Relaxed structures: Ba2ZrTiO6

In Ba2ZrTiO6, every Ti atom was replaced by Sn, Hf or Pb. Each began in the structure of Ba2ZrTiO6, and the atoms and the lattice relaxed within its symmetry.

Ba2ZrHfO6 (Fm-3m), held on the lattice of Ba2ZrTiO6, relaxed in PBEsol:
{"group": "Fm-3m", "cell": {"a": 8.142}, "sites": [["Ba", "8c", 0.25, 0.25, 0.25], ["Hf", "4b", 0, 0, 0.5], ["O", "24e", 0, 0, 0.2507], ["Zr", "4a", 0, 0, 0]]}
